Relaxed structures: Ca2AlGeAs

In Ca2AlGeAs, one As atom in 6 was replaced by Si, P or Pb. All runs used one cell of 30 atoms, in which the atoms and the lattice relaxed.

Ca2AlGeAs (P-1), relaxed in r2SCAN:
{"group": "P-1", "cell": {"a": 4.265, "b": 6.613, "c": 8.734, "alpha": 86.43, "beta": 90.0, "gamma": 90.0}, "sites": [["Al", "2i", 0.2498, 0.5164, 0.3712], ["As", "2i", 0.25, 0.7609, 0.1372], ["Ca", "2i", 0.2501, 0.2469, 0.0901], ["Ca", "2i", 0.2503, 0.1469, 0.6479], ["Ge", "2i", 0.2502, 0.7024, 0.6219]]}

Ca2AlGeAs (P-1), relaxed in PBEsol:
{"group": "P-1", "cell": {"a": 4.237, "b": 6.562, "c": 8.651, "alpha": 86.29, "beta": 89.99, "gamma": 89.99}, "sites": [["Al", "2i", 0.2497, 0.5177, 0.3715], ["As", "2i", 0.25, 0.7633, 0.1352], ["Ca", "2i", 0.2501, 0.2474, 0.0915], ["Ca", "2i", 0.2504, 0.148, 0.6482], ["Ge", "2i", 0.2503, 0.7041, 0.6246]]}

Ca2AlGeAs (P-1), relaxed in r2SCAN+rVV10:
{"group": "P-1", "cell": {"a": 4.252, "b": 6.585, "c": 8.701, "alpha": 86.39, "beta": 90.0, "gamma": 90.0}, "sites": [["Al", "2i", 0.2498, 0.5166, 0.3712], ["As", "2i", 0.25, 0.7613, 0.1367], ["Ca", "2i", 0.2501, 0.2469, 0.0906], ["Ca", "2i", 0.2503, 0.1468, 0.6477], ["Ge", "2i", 0.2503, 0.7028, 0.6224]]}

Ca2AlGeAs (started in P-1), relaxed in HSE06:
{"group": "P2_1/m", "cell": {"a": 6.637, "b": 4.269, "c": 8.748, "beta": 93.67}, "sites": [["Al", "2e", 0.4825, 0.75, 0.37], ["As", "2e", 0.2384, 0.75, 0.137], ["Ca", "2e", 0.1466, 0.25, 0.3519], ["Ca", "2e", 0.2467, 0.25, 0.9098], ["Ge", "2e", 0.299, 0.75, 0.6223]]}

Ca2AlGeAs (started in P-1), relaxed in r2SCANh:
{"group": "P2_1/m", "cell": {"a": 6.613, "b": 4.259, "c": 8.734, "beta": 93.59}, "sites": [["Al", "2e", 0.4834, 0.75, 0.3711], ["As", "2e", 0.2395, 0.75, 0.1376], ["Ca", "2e", 0.1467, 0.25, 0.3522], ["Ca", "2e", 0.247, 0.25, 0.9099], ["Ge", "2e", 0.2981, 0.75, 0.6219]]}

Si substituting for As in Ca2AlGeAs (P-1), 1 in 6, relaxed in r2SCAN:
30
Lattice="6.6298 -4.2399 -0.0193 -0.5653 4.2464 8.7623 -6.6426 -8.4991 0.0183" pbc="T T T"
Ca -1.709 -7.422 0.814
Ca -1.706 -3.194 0.79
Ca 4.934 -3.18 0.805
As -5.146 -7.43 1.225
As 1.511 -7.428 1.201
As 1.491 -3.188 1.207
Ca 0.773 -9.548 3.091
Ca 0.762 -5.306 3.074
Ca 0.763 -1.059 3.072
Al 2.984 -3.181 3.246
Ge -2.188 -9.559 3.342
Al -3.653 -7.439 3.261
Ge -2.195 -5.319 3.289
Al -3.639 -3.182 3.259
Ge -2.181 -1.061 3.334
Ge 1.615 -7.421 5.423
Ge 1.616 -3.181 5.429
Ge 1.605 1.053 5.417
Al -3.53 -5.329 5.525
Al 3.071 -5.303 5.506
Al 3.072 -1.054 5.503
Ca -1.344 -7.434 5.671
Ca -1.342 -3.197 5.657
Ca -1.339 1.068 5.679
Si -2.132 -5.305 7.565
As -2.071 -1.066 7.554
As 4.54 -1.048 7.552
Ca -5.429 -5.311 8.004
Ca 1.068 -5.305 7.958
Ca 1.13 -1.059 7.968

Si substituting for As in Ca2AlGeAs (P-1), 1 in 6, relaxed in PBEsol:
30
Lattice="6.5818 -4.216 -0.0308 -0.5757 4.2241 8.664 -6.595 -8.4519 0.0278" pbc="T T T"
Ca -1.7 -7.381 0.818
Ca -1.699 -3.174 0.794
Ca 4.894 -3.165 0.797
As -5.131 -7.388 1.198
As 1.477 -7.388 1.165
As 1.458 -3.17 1.17
Ca 0.755 -5.275 3.037
Ca 0.759 -1.054 3.035
Ca 0.767 -9.495 3.052
Al -3.639 -7.399 3.228
Ge -2.178 -5.289 3.237
Al -3.627 -3.164 3.229
Al 2.951 -3.163 3.201
Ge -2.168 -9.506 3.284
Ge -2.161 -1.056 3.281
Ge 1.584 -7.379 5.381
Al 3.046 -5.273 5.438
Ge 1.586 -3.161 5.383
Al 3.052 -1.048 5.439
Ge 1.579 1.049 5.376
Al -3.511 -5.295 5.468
Ca -1.351 -7.389 5.605
Ca -1.349 -3.177 5.594
Ca -1.342 1.061 5.614
Si -2.105 -5.274 7.502
As -2.048 -1.059 7.491
As 4.528 -1.041 7.476
Ca -5.413 -5.279 7.908
Ca 1.051 -5.273 7.852
Ca 1.104 -1.052 7.862

Si substituting for As in Ca2AlGeAs (P-1), 1 in 6, relaxed in r2SCAN+rVV10:
30
Lattice="6.6033 -4.2272 -0.0235 -0.5683 4.2342 8.7271 -6.6165 -8.4744 0.0221" pbc="T T T"
Ca -1.702 -7.401 0.819
Ca -1.699 -3.183 0.793
Ca 4.913 -3.171 0.805
As -5.131 -7.408 1.219
As 1.501 -7.406 1.191
As 1.48 -3.179 1.196
Ca 0.765 -9.52 3.079
Ca 0.756 -5.29 3.063
Ca 0.757 -1.056 3.061
Al -3.628 -3.174 3.249
Al 2.969 -3.171 3.231
Ge -2.18 -9.531 3.324
Al -3.643 -7.418 3.25
Ge -2.186 -5.304 3.272
Ge -2.173 -1.058 3.316
Ge 1.602 -7.399 5.405
Ge 1.605 -3.17 5.412
Ge 1.593 1.05 5.401
Al -3.521 -5.312 5.503
Al 3.056 -5.288 5.48
Al 3.058 -1.05 5.479
Ca -1.341 -7.41 5.644
Ca -1.338 -3.188 5.631
Ca -1.337 1.064 5.655
Si -2.124 -5.289 7.54
As -2.065 -1.065 7.529
As 4.526 -1.043 7.522
Ca 1.066 -5.289 7.92
Ca 1.119 -1.055 7.929
Ca -5.422 -5.295 7.968

Si substituting for As in Ca2AlGeAs (P-1), 1 in 6, relaxed in HSE06:
30
Lattice="6.6895 -4.2253 -0.0176 -0.5712 4.2269 8.7956 -6.693 -8.455 0.0172" pbc="T T T"
Ca -1.708 -7.391 0.828
Ca -1.715 -3.181 0.794
Ca 5 -3.165 0.826
As -5.189 -7.392 1.237
As 1.528 -7.397 1.203
As 1.499 -3.173 1.218
Ca 0.775 -9.501 3.108
Ca 0.766 -5.291 3.082
Ca 0.759 -1.055 3.086
Al 2.997 -3.167 3.247
Al -3.694 -7.397 3.258
Ge -2.213 -5.289 3.304
Al -3.68 -3.17 3.251
Ge -2.212 -1.053 3.346
Ge -2.211 -9.509 3.357
Ge 1.638 -7.384 5.432
Ge 1.622 1.045 5.435
Al 3.12 -5.291 5.546
Ge 1.648 -3.17 5.455
Al 3.114 -1.044 5.539
Al -3.546 -5.292 5.557
Ca -1.337 -7.393 5.68
Ca -1.337 -3.19 5.663
Ca -1.345 1.069 5.702
Si -2.156 -5.285 7.588
As -2.072 -1.073 7.577
As 4.577 -1.04 7.58
Ca -5.442 -5.28 8.045
Ca 1.051 -5.288 7.985
Ca 1.142 -1.053 7.999

P substituting for As in Ca2AlGeAs (P-1), 1 in 6, relaxed in r2SCAN:
30
Lattice="6.6132 -4.2575 -0.0066 -0.5513 4.2575 8.6839 -6.6129 -8.5144 0.0062" pbc="T T T"
Ca -1.695 -7.5 0.745
Ca 4.916 -3.139 0.738
Ca -1.691 -3.196 0.79
As 1.501 -7.457 1.19
As -5.109 -7.446 1.191
As 1.509 -3.19 1.183
Ca 0.783 -9.581 3.076
Ca 0.775 -5.324 3.053
Ca 0.775 -1.062 3.055
Al -3.612 -7.446 3.225
Al -3.62 -3.196 3.237
Al 2.999 -3.197 3.215
Ge -2.172 -9.579 3.276
Ge -2.174 -5.321 3.303
Ge -2.176 -1.068 3.285
Ge 1.63 -7.454 5.418
Ge 1.632 -3.193 5.401
Ge 1.635 1.072 5.408
Al -3.519 -5.318 5.516
Al 3.074 -5.326 5.468
Al 3.073 -1.061 5.455
Ca -1.326 -7.429 5.636
Ca -1.32 -3.206 5.636
Ca -1.324 1.06 5.626
P -2.05 -5.32 7.45
As -2.042 -1.072 7.502
As 4.56 -1.059 7.49
Ca -5.521 -5.319 7.897
Ca 1.094 -5.321 7.889
Ca 1.131 -1.069 7.897

P substituting for As in Ca2AlGeAs (P-1), 1 in 6, relaxed in PBEsol:
30
Lattice="6.5626 -4.2308 -0.015 -0.5581 4.2311 8.5991 -6.5619 -8.4605 0.014" pbc="T T T"
Ca -1.687 -7.454 0.749
Ca 4.875 -3.117 0.734
Ca -1.683 -3.178 0.796
As -5.088 -7.399 1.169
As 1.472 -7.41 1.16
As 1.48 -3.17 1.152
Ca 0.781 -9.521 3.044
Ca 0.774 -5.291 3.02
Ca 0.773 -1.056 3.023
Ge -2.147 -9.518 3.224
Al -3.597 -7.399 3.2
Ge -2.15 -5.288 3.249
Al -3.605 -3.176 3.212
Al 2.963 -3.177 3.182
Ge -2.151 -1.062 3.232
Ge 1.599 -7.406 5.385
Al 3.054 -5.291 5.409
Ge 1.601 -3.172 5.368
Al 3.051 -1.053 5.394
Ge 1.603 1.067 5.376
Al -3.49 -5.283 5.462
Ca -1.331 -7.381 5.586
Ca -1.323 -3.185 5.585
Ca -1.328 1.055 5.575
P -2.026 -5.285 7.394
As -2.015 -1.064 7.447
As 4.529 -1.052 7.428
Ca -5.482 -5.285 7.814
Ca 1.068 -5.286 7.795
Ca 1.12 -1.062 7.806

P substituting for As in Ca2AlGeAs (P-1), 1 in 6, relaxed in r2SCAN+rVV10:
30
Lattice="6.5858 -4.2456 -0.0092 -0.5525 4.2457 8.6512 -6.5852 -8.4903 0.0086" pbc="T T T"
Ca -1.687 -7.478 0.748
Ca 4.897 -3.132 0.739
Ca -1.683 -3.188 0.792
As -5.092 -7.425 1.184
As 1.491 -7.436 1.181
As 1.499 -3.181 1.174
Ca 0.771 -5.309 3.043
Ca 0.77 -1.059 3.046
Ca 0.778 -9.554 3.066
Al -3.6 -7.425 3.214
Al -3.608 -3.187 3.225
Al 2.983 -3.187 3.202
Ge -2.162 -9.551 3.26
Ge -2.164 -5.306 3.286
Ge -2.165 -1.065 3.268
Ge 1.619 -7.433 5.4
Al 3.061 -5.31 5.446
Ge 1.62 -3.184 5.384
Al 3.059 -1.058 5.433
Ge 1.623 1.068 5.392
Al -3.505 -5.303 5.495
Ca -1.322 -7.409 5.614
Ca -1.317 -3.197 5.614
Ca -1.321 1.058 5.604
P -2.042 -5.305 7.427
As -2.033 -1.068 7.478
As 4.54 -1.056 7.465
Ca -5.498 -5.303 7.866
Ca 1.086 -5.305 7.854
Ca 1.124 -1.065 7.862

P substituting for As in Ca2AlGeAs (P-1), 1 in 6, relaxed in HSE06:
30
Lattice="6.6384 -4.262 -0.0129 -0.5617 4.2622 8.6936 -6.6383 -8.5239 0.0127" pbc="T T T"
Ca -1.702 -7.512 0.745
Ca 4.934 -3.139 0.731
Ca -1.699 -3.201 0.794
As -5.136 -7.455 1.196
As 1.5 -7.465 1.19
As 1.508 -3.193 1.181
Ca 0.782 -9.591 3.079
Ca 0.774 -5.329 3.054
Ca 0.774 -1.063 3.056
Al -3.636 -7.453 3.221
Al -3.644 -3.199 3.235
Al 3.001 -3.199 3.205
Ge -2.193 -9.588 3.278
Ge -2.195 -5.326 3.306
Ge -2.197 -1.068 3.287
Ge 1.641 -7.464 5.428
Ge 1.643 -3.198 5.409
Ge 1.646 1.073 5.418
Al -3.529 -5.324 5.539
Al 3.088 -5.333 5.483
Al 3.086 -1.063 5.468
Ca -1.336 -7.437 5.644
Ca -1.328 -3.212 5.645
Ca -1.333 1.06 5.634
P -2.052 -5.326 7.46
As -2.047 -1.073 7.513
As 4.575 -1.06 7.495
Ca -5.559 -5.324 7.908
Ca 1.083 -5.326 7.894
Ca 1.127 -1.07 7.903

P substituting for As in Ca2AlGeAs (P-1), 1 in 6, relaxed in r2SCANh:
30
Lattice="6.613 -4.2521 -0.0081 -0.5531 4.2526 8.6829 -6.6135 -8.505 0.0078" pbc="T T T"
Ca -1.697 -7.491 0.746
Ca 4.915 -3.136 0.737
Ca -1.692 -3.193 0.791
As -5.109 -7.438 1.196
As 1.502 -7.448 1.194
As 1.51 -3.186 1.186
Ca 0.781 -9.569 3.076
Ca 0.774 -5.317 3.053
Ca 0.774 -1.06 3.056
Al -3.615 -7.437 3.225
Al -3.622 -3.192 3.237
Al 2.997 -3.192 3.214
Ge -2.177 -9.567 3.276
Ge -2.179 -5.314 3.302
Ge -2.18 -1.066 3.284
Ge 1.632 -7.446 5.417
Ge 1.633 -3.19 5.401
Ge 1.637 1.07 5.408
Al -3.52 -5.313 5.516
Al 3.074 -5.32 5.467
Al 3.073 -1.06 5.455
Ca -1.328 -7.421 5.635
Ca -1.321 -3.204 5.635
Ca -1.325 1.058 5.624
P -2.054 -5.314 7.447
As -2.044 -1.07 7.497
As 4.557 -1.057 7.484
Ca -5.523 -5.313 7.897
Ca 1.094 -5.314 7.887
Ca 1.129 -1.067 7.895

Pb substituting for As in Ca2AlGeAs (P-1), 1 in 6, spin-polarized, relaxed in r2SCAN:
30
Lattice="6.6655 -4.2505 -0.006 -0.5541 4.2516 8.853 -6.661 -8.494 0.0011" pbc="T T T"
Ca -1.674 -3.188 0.774
Ca -1.658 -7.307 0.961
Ca 4.986 -3.321 0.969
As -5.16 -7.438 1.248
As 1.554 -7.423 1.205
As 1.501 -3.191 1.237
Ca 0.764 -9.549 3.072
Ca 0.799 -5.313 3.109
Ca 0.78 -1.068 3.122
Al -3.633 -3.187 3.249
Al -3.678 -7.435 3.291
Ge -2.182 -5.309 3.298
Al 3.001 -3.174 3.307
Ge -2.2 -9.549 3.389
Ge -2.187 -1.053 3.367
Ge 1.629 -7.426 5.42
Al -3.62 -5.315 5.472
Al 3.087 -5.323 5.533
Ge 1.654 -3.187 5.496
Ge 1.586 1.048 5.462
Ca -1.313 -7.457 5.606
Ca -1.314 -3.173 5.614
Al 3.076 -1.041 5.571
Ca -1.363 1.084 5.744
As -2.092 -1.104 7.608
As 4.571 -1.01 7.629
Pb -2.071 -5.315 7.759
Ca -5.512 -5.296 8.075
Ca 1.278 -5.326 8.078
Ca 1.146 -1.048 8.057

Pb substituting for As in Ca2AlGeAs (P-1), 1 in 6, spin-polarized, relaxed in PBEsol:
30
Lattice="6.6016 -4.2386 -0.0243 -0.57 4.2446 8.7452 -6.6013 -8.4768 0.0153" pbc="T T T"
Ca -1.668 -3.175 0.788
Ca 4.906 -3.325 0.933
Ca -1.661 -7.283 0.951
As -5.143 -7.42 1.215
As 1.505 -7.406 1.17
As 1.47 -3.184 1.192
Ca 0.752 -9.531 3.021
Ca 0.785 -5.295 3.068
Ca 0.773 -1.066 3.071
Ge -2.17 -5.299 3.241
Al -3.624 -3.18 3.23
Ge -2.183 -9.531 3.32
Al -3.663 -7.419 3.258
Al 2.956 -3.167 3.256
Ge -2.167 -1.054 3.312
Ge 1.592 -7.406 5.39
Al -3.574 -5.304 5.423
Ge 1.605 -3.176 5.44
Ge 1.559 1.052 5.421
Ca -1.333 -7.454 5.546
Al 3.048 -5.299 5.454
Al 3.041 -1.044 5.495
Ca -1.334 -3.146 5.557
Ca -1.367 1.082 5.665
As -2.074 -1.078 7.538
As 4.537 -1.025 7.537
Pb -2.005 -5.295 7.691
Ca 1.099 -1.047 7.937
Ca -5.481 -5.282 7.965
Ca 1.274 -5.306 7.963

Pb substituting for As in Ca2AlGeAs (P-1), 1 in 6, spin-polarized, relaxed in r2SCAN+rVV10:
30
Lattice="6.6376 -4.2406 -0.0103 -0.5574 4.2417 8.8177 -6.6317 -8.4721 0.0044" pbc="T T T"
Ca -1.668 -3.178 0.776
Ca -1.648 -7.291 0.959
Ca 4.96 -3.312 0.963
As -5.141 -7.42 1.24
As 1.545 -7.405 1.195
As 1.492 -3.183 1.226
Ca 0.758 -9.526 3.059
Ca 0.795 -5.299 3.097
Ca 0.774 -1.066 3.111
Al -3.621 -3.178 3.24
Al -3.665 -7.414 3.278
Ge -2.172 -5.293 3.283
Al 2.986 -3.165 3.292
Ge -2.19 -9.522 3.37
Ge -2.178 -1.048 3.351
Ge 1.617 -7.41 5.405
Ge 1.574 1.044 5.443
Al -3.607 -5.302 5.452
Al 3.073 -5.312 5.509
Ge 1.643 -3.181 5.478
Al 3.061 -1.038 5.547
Ca -1.311 -7.435 5.583
Ca -1.31 -3.166 5.592
Ca -1.361 1.082 5.72
As -2.081 -1.1 7.583
As 4.551 -1.005 7.598
Pb -2.06 -5.3 7.733
Ca -5.496 -5.28 8.037
Ca 1.272 -5.314 8.04
Ca 1.133 -1.044 8.017

Pb substituting for As in Ca2AlGeAs (P-1), 1 in 6, spin-polarized, relaxed in HSE06:
30
Lattice="6.6939 -4.253 -0.0146 -0.5674 4.2549 8.8703 -6.6918 -8.5029 0.0103" pbc="T T T"
Ca -1.679 -3.192 0.775
Ca -1.666 -7.313 0.971
Ca 5.008 -3.324 0.975
As 1.549 -7.431 1.205
As 1.498 -3.193 1.24
As -5.196 -7.444 1.26
Ca 0.758 -9.556 3.079
Ca 0.797 -5.318 3.113
Ca 0.776 -1.068 3.13
Al -3.659 -3.192 3.247
Al -3.707 -7.443 3.292
Ge -2.205 -5.317 3.301
Al 3.002 -3.177 3.3
Ge -2.226 -9.56 3.396
Ge -2.212 -1.058 3.373
Ge 1.636 -7.43 5.428
Al -3.64 -5.321 5.496
Ge 1.666 -3.185 5.509
Ge 1.593 1.052 5.472
Ca -1.32 -7.465 5.612
Al 3.099 -5.329 5.551
Ca -1.321 -3.179 5.619
Al 3.089 -1.036 5.591
Ca -1.377 1.085 5.761
As -2.106 -1.113 7.623
As 4.588 -1.003 7.638
Pb -2.089 -5.323 7.773
Ca -5.544 -5.301 8.101
Ca 1.271 -5.334 8.091
Ca 1.139 -1.049 8.071

Pb substituting for As in Ca2AlGeAs (P-1), 1 in 6, spin-polarized, relaxed in r2SCANh:
30
Lattice="6.6698 -4.2437 -0.0083 -0.5574 4.245 8.8536 -6.6671 -8.4832 0.0044" pbc="T T T"
Ca -1.675 -3.184 0.773
Ca -1.663 -7.301 0.962
Ca 4.991 -3.311 0.97
As 1.554 -7.413 1.21
As 1.501 -3.186 1.243
As -5.164 -7.429 1.258
Ca 0.759 -9.534 3.076
Ca 0.798 -5.306 3.11
Ca 0.778 -1.066 3.127
Al -3.637 -3.184 3.248
Al -3.683 -7.425 3.293
Ge -2.188 -5.305 3.297
Al 3.001 -3.17 3.306
Ge -2.208 -9.539 3.392
Ge -2.194 -1.054 3.366
Ge 1.629 -7.413 5.418
Al -3.628 -5.307 5.472
Al 3.087 -5.317 5.534
Ge 1.658 -3.179 5.497
Ge 1.588 1.05 5.462
Ca -1.312 -7.447 5.604
Ca -1.313 -3.172 5.611
Al 3.076 -1.036 5.572
Ca -1.366 1.081 5.747
As -2.096 -1.109 7.604
As 4.57 -1.005 7.623
Pb -2.083 -5.31 7.751
Ca -5.517 -5.29 8.081
Ca 1.271 -5.322 8.079
Ca 1.146 -1.047 8.058
